HfPt2S5Se (Cm)

This crystal was built from SnPt2S5Se (Cm; itself made from PtS2 by substitution) by replacing Sn by Hf.

The geometry is from r2SCAN+D3(BJ) (VASP, 450 eV cutoff) under symmetry constraints. Single-point runs followed with the hybrid HSE06+D3(BJ) (VASP). Values from rev-vdW-DF2 (VASP) follow a separate relaxation.

Computing times, on virtual CPUs of a shared AMD EPYC server
Method | k-points | One run
r2SCAN+D3(BJ) (VASP) | 9×9×4 | not given
r2SCAN+D3(BJ) (GPAW) | 9×9×4 | 18 min on 8 CPUs
rev-vdW-DF2 (VASP) | 9×9×4 | not given
MS2 (GPAW) | 9×9×4 | 13 min on 8 CPUs
mTASK (VASP) | 9×9×4 | not given
HSE06+D3(BJ) (VASP) | 4×4×2 | not given
One run is the wall time to compute the 9-atom cell from scratch, at fixed geometry with those k-points, plus any analysis of its bands, orbitals and charges, which differs between methods. Semilocal runs correct the energies, forces and stresses of HSE06+D3(BJ) (VASP) for a coarse k-mesh, and a single run's time leaves them out.

Spin-orbit coupling is left out of the properties listed below, though the crystal holds Pt. The formation energy's elemental references include the S8 molecule. The HSE06+D3(BJ) k-mesh is coarse, which can put its gap about 0.1 eV off.

data_HfPt2S5Se
_symmetry_space_group_name_H-M 'Cm'
_symmetry_Int_Tables_number 8
_cell_length_a 13.172
_cell_length_b 3.589
_cell_length_c 8.041
_cell_angle_alpha 90
_cell_angle_beta 104.88
_cell_angle_gamma 90
loop_
_atom_site_label
_atom_site_fract_x
_atom_site_fract_y
_atom_site_fract_z
S1 0.8009 0 0.8545
S2 0.1905 0 0.1485
S3 0.8514 0 0.4847
S4 0.1565 0 0.5245
S5 0.528 0 0.7851
Se1 0.4723 0 0.2138
Hf1 0.9951 0 0.9799
Pt1 0.6698 0 0.3356
Pt2 0.3355 0 0.6734

Property | r2SCAN+D3(BJ) | HSE06+D3(BJ) | rev-vdW-DF2
Band gap (eV) | 0.95 | 1.53 | 0.63
Formation energy (eV/atom) | −0.881 | n/a | −0.806
Volume per atom (Å³) | 20.41 | n/a | 20.21
Harmonic-mean electron mass (m_e) | 0.772 | n/a | 0.645
Harmonic-mean hole mass (m_e) | 0.42 | n/a | 0.45

In r2SCAN+D3(BJ) the gap is indirect; the valence edge is mainly Se p and S p; the conduction edge is mainly Pt d and S p. mTASK in the program VASP disagrees on the harmonic-mean hole mass, giving 0.67 m_e.